Relaxed structures: TiSnPt2S8

One point defect at a time was put into TiSnPt2S8: Pt vacancy (site 1 of 2); Pt vacancy (site 2 of 2); Sn interstitial. The perfect cell has 36 atoms. Its lattice was held, and the atoms relaxed.

TiSnPt2S8 (P3m1), relaxed in r2SCAN+rVV10:
{"group": "P3m1", "cell": {"a": 3.547, "c": 22.123}, "sites": [["Pt", "1a", 0, 0, 0.2622], ["Pt", "1a", 0, 0, 0.4944], ["S", "1b", "1/3", "2/3", 0.2064], ["S", "1b", "1/3", "2/3", 0.439], ["S", "1b", "1/3", "2/3", 0.6783], ["S", "1b", "1/3", "2/3", 0.9361], ["S", "1c", "2/3", "1/3", 0.0721], ["S", "1c", "2/3", "1/3", 0.3175], ["S", "1c", "2/3", "1/3", 0.5501], ["S", "1c", "2/3", "1/3", 0.8004], ["Sn", "1a", 0, 0, 0.0041], ["Ti", "1a", 0, 0, 0.7394]]}

TiSnPt2S8 (P3m1), relaxed in rVV10:
{"group": "P3m1", "cell": {"a": 3.612, "c": 21.783}, "sites": [["Pt", "1a", 0, 0, 0.506], ["Pt", "1a", 0, 0, 0.7383], ["S", "1b", "1/3", "2/3", 0.0654], ["S", "1b", "1/3", "2/3", 0.3227], ["S", "1b", "1/3", "2/3", 0.5631], ["S", "1b", "1/3", "2/3", 0.7959], ["S", "1c", "2/3", "1/3", 0.1984], ["S", "1c", "2/3", "1/3", 0.4485], ["S", "1c", "2/3", "1/3", 0.6812], ["S", "1c", "2/3", "1/3", 0.9247], ["Sn", "1a", 0, 0, 0.9952], ["Ti", "1a", 0, 0, 0.2605]]}

A neutral Pt vacancy (site 1 of 2) in TiSnPt2S8 (P3m1), 36-atom cell, spin-polarized, relaxed in r2SCAN+rVV10:
{"group": "P31m", "cell": {"a": 6.143, "c": 22.123}, "sites": [["Pt", "1a", 0, 0, 0.725], ["Pt", "2b", "1/3", "2/3", 0.5125], ["Pt", "2b", "1/3", "2/3", 0.7248], ["S", "3c", 0, 0.3335, 0.0629], ["S", "3c", 0, 0.3337, 0.7811], ["S", "3c", 0, 0.3353, 0.3297], ["S", "3c", 0, 0.3404, 0.5678], ["S", "3c", 0, 0.6586, 0.4567], ["S", "3c", 0, 0.6656, 0.6695], ["S", "3c", 0, 0.6668, 0.9266], ["S", "3c", 0, 0.668, 0.2073], ["Sn", "1a", 0, 0, 0.9948], ["Sn", "2b", "1/3", "2/3", 0.9947], ["Ti", "1a", 0, 0, 0.2697], ["Ti", "2b", "1/3", "2/3", 0.2676]]}

A neutral Pt vacancy (site 1 of 2) in TiSnPt2S8 (P3m1), 36-atom cell, spin-polarized, relaxed in rVV10:
{"group": "P31m", "cell": {"a": 6.256, "c": 21.783}, "sites": [["Pt", "1a", 0, 0, 0.7307], ["Pt", "2b", "1/3", "2/3", 0.5102], ["Pt", "2b", "1/3", "2/3", 0.7305], ["S", "3c", 0, 0.3336, 0.0651], ["S", "3c", 0, 0.3337, 0.7884], ["S", "3c", 0, 0.3366, 0.3277], ["S", "3c", 0, 0.3417, 0.5676], ["S", "3c", 0, 0.6546, 0.4519], ["S", "3c", 0, 0.6656, 0.6732], ["S", "3c", 0, 0.667, 0.924], ["S", "3c", 0, 0.6688, 0.2032], ["Sn", "1a", 0, 0, 0.9947], ["Sn", "2b", "1/3", "2/3", 0.9945], ["Ti", "1a", 0, 0, 0.27], ["Ti", "2b", "1/3", "2/3", 0.2626]]}

A neutral Pt vacancy (site 2 of 2) in TiSnPt2S8 (P3m1), 36-atom cell, spin-polarized, relaxed in r2SCAN+rVV10:
{"group": "P31m", "cell": {"a": 6.143, "c": 22.123}, "sites": [["Pt", "1a", 0, 0, 0.5158], ["Pt", "2b", "1/3", "2/3", 0.5162], ["Pt", "2b", "1/3", "2/3", 0.7253], ["S", "3c", 0, 0.3332, 0.3264], ["S", "3c", 0, 0.3336, 0.0598], ["S", "3c", 0, 0.3343, 0.5715], ["S", "3c", 0, 0.3496, 0.7836], ["S", "3c", 0, 0.653, 0.6692], ["S", "3c", 0, 0.6657, 0.4601], ["S", "3c", 0, 0.6666, 0.2039], ["S", "3c", 0, 0.667, 0.9234], ["Sn", "1a", 0, 0, 0.9917], ["Sn", "2b", "1/3", "2/3", 0.9915], ["Ti", "1a", 0, 0, 0.2651], ["Ti", "2b", "1/3", "2/3", 0.265]]}

A neutral Pt vacancy (site 2 of 2) in TiSnPt2S8 (P3m1), 36-atom cell, spin-polarized, relaxed in rVV10 (doubtful):
{"group": "P31m", "cell": {"a": 6.256, "c": 21.783}, "sites": [["Pt", "1a", 0, 0, 0.5139], ["Pt", "2b", "1/3", "2/3", 0.514], ["Pt", "2b", "1/3", "2/3", 0.7347], ["S", "3c", 0, 0.3332, 0.3246], ["S", "3c", 0, 0.3339, 0.0596], ["S", "3c", 0, 0.3347, 0.5714], ["S", "3c", 0, 0.3402, 0.7922], ["S", "3c", 0, 0.6572, 0.677], ["S", "3c", 0, 0.6663, 0.4562], ["S", "3c", 0, 0.6664, 0.9182], ["S", "3c", 0, 0.6666, 0.1999], ["Sn", "1a", 0, 0, 0.9891], ["Sn", "2b", "1/3", "2/3", 0.989], ["Ti", "1a", 0, 0, 0.2616], ["Ti", "2b", "1/3", "2/3", 0.2624]]}

A neutral Sn interstitial in TiSnPt2S8 (P3m1), 36-atom cell, spin-polarized, relaxed in r2SCAN+rVV10:
{"group": "P31m", "cell": {"a": 6.143, "c": 22.123}, "sites": [["Pt", "1a", 0, 0, 0.5135], ["Pt", "1a", 0, 0, 0.7306], ["Pt", "2b", "1/3", "2/3", 0.5134], ["Pt", "2b", "1/3", "2/3", 0.7304], ["S", "3c", 0, 0.3333, 0.5682], ["S", "3c", 0, 0.3337, 0.786], ["S", "3c", 0, 0.336, 0.3402], ["S", "3c", 0, 0.3405, 0.0452], ["S", "3c", 0, 0.6641, 0.2156], ["S", "3c", 0, 0.6666, 0.458], ["S", "3c", 0, 0.6669, 0.6757], ["S", "3c", 0, 0.6697, 0.908], ["Sn", "1a", 0, 0, 0.1409], ["Sn", "1a", 0, 0, 0.9761], ["Sn", "2b", "1/3", "2/3", 0.9744], ["Ti", "1a", 0, 0, 0.2855], ["Ti", "2b", "1/3", "2/3", 0.2791]]}

A neutral Sn interstitial in TiSnPt2S8 (P3m1), 36-atom cell, spin-polarized, relaxed in rVV10:
{"group": "P31m", "cell": {"a": 6.256, "c": 21.783}, "sites": [["Pt", "1a", 0, 0, 0.5134], ["Pt", "1a", 0, 0, 0.7319], ["Pt", "2b", "1/3", "2/3", 0.5135], ["Pt", "2b", "1/3", "2/3", 0.7317], ["S", "3c", 0, 0.3332, 0.5698], ["S", "3c", 0, 0.3337, 0.7887], ["S", "3c", 0, 0.3355, 0.341], ["S", "3c", 0, 0.3426, 0.0473], ["S", "3c", 0, 0.661, 0.2149], ["S", "3c", 0, 0.6664, 0.4565], ["S", "3c", 0, 0.6669, 0.6754], ["S", "3c", 0, 0.668, 0.9046], ["Sn", "1a", 0, 0, 0.1372], ["Sn", "1a", 0, 0, 0.9736], ["Sn", "2b", "1/3", "2/3", 0.9737], ["Ti", "1a", 0, 0, 0.2865], ["Ti", "2b", "1/3", "2/3", 0.2786]]}
